Relaxed structures: SnS2

In a sheet of SnS2, a fraction x of the Sn atoms was replaced by Nb. Every composition used one cell of 12 atoms with 4 of these sites, and the atoms and the in-plane lattice relaxed.

A sheet of NbSn3S8, relaxed in PBEsol:
12
Lattice="7.2755 0 0 -3.6378 6.3008 0 0 0 15.9853" pbc="T T F"
S 1.744 1.007 6.549
S 5.532 1.007 6.549
S 0 4.201 6.513
S 3.638 4.287 6.549
Nb 0 0 7.993
Sn 3.638 0 7.993
Sn -1.819 3.15 7.993
Sn 1.819 3.15 7.993
S 0 2.013 9.436
S -1.894 5.294 9.436
S 1.894 5.294 9.436
S 3.638 2.1 9.472
